Ba6EuF12Cl2 (P-6)

The starting structure is Materials Project mp-556702.

VASP relaxed the atoms and the lattice in PBE+U, with PBE PAW potentials (F, Cl, Ba_sv_GW, Eu), a 520 eV cutoff, Gaussian smearing of 0.05 eV, U = 6 eV on Eu f and 3×3×6 k-points along the computed cell's own vectors. The spins are collinear and spin–orbit coupling is left out, so no moment has an orbital part. An atom's moment is the part within a sphere round it, so the atoms' moments needn't add up to the cell's.

Computing times, on virtual CPUs of a shared server
Method | k-points | Work | Runs | Total CPU time
PBE+U (VASP) | 3×3×6 | 1 cell of 21 atoms, relaxed | 3 | 2.2 h
A total includes any relaxation, mostly from another method's geometry, and further runs for band edges, spin states, other properties or references, whose cells and meshes can differ.

A machine-learned potential finds that the relaxed structure, once disturbed, distorts and gains about 6 meV per atom or more. The PBE+U formation energy is against the pure elements, each relaxed by the same method. It includes the fitted corrections of Wang et al. (2021) that the Materials Project uses: −0.462 eV for each F and −0.614 eV for each Cl. In a test on known compounds, such values lay typically 0.05 eV per atom from measured enthalpies, and over 0.18 in one case of ten. It doesn't show whether the crystal is stable against other compounds.

The crystal is hexagonal, P-6 (No. 174), with a = 10.644 Å, c = 4.189 Å. These and the sites are of the conventional cell, and the computed one has 21 atoms.

Element | Site | Position | Spin moment in PBE+U (μB)
F | 3j | 0.2642, 0.1158, 0 | −0.01
F | 3k | 0.1148, 0.2086, 1/2 | 0.00
F | 3j | 0.0625, 0.6320, 0 | 0.00
F | 3k | 0.4360, 0.0492, 1/2 | 0.00
Cl | 1d | 1/3, 2/3, 1/2 | 0.00
Cl | 1e | 2/3, 1/3, 0 | 0.00
Ba | 3j | 0.1089, 0.4080, 0 | 0.00
Ba | 3k | 0.3966, 0.2849, 1/2 | 0.00
Eu | 1a | 0, 0, 0 | 6.74

Net spin moment of the 21-atom cell: PBE+U gives 7.00 μB
Formation energy: PBE+U gives −4.026 eV/atom
Volume: PBE+U gives 19.57 Å³ per atom

In PBE+U the state given has parallel spins, and a gap at the computed k-points. Its spins started with sizes of 7 μB on Eu. The crystal was relaxed from a start with parallel spins. No other order was tried, so the true one is left open. The relaxation kept the symmetry of the atoms and their starting spins. Any distortions of under 0.02 Å were then averaged out.

The measured lattice constant a is 10.5927 Å (Kubel et al., 2000), while PBE+U gives 10.644 Å. The measured lattice constant c is 4.1636 Å (Kubel et al., 2000), while PBE+U gives 4.189 Å.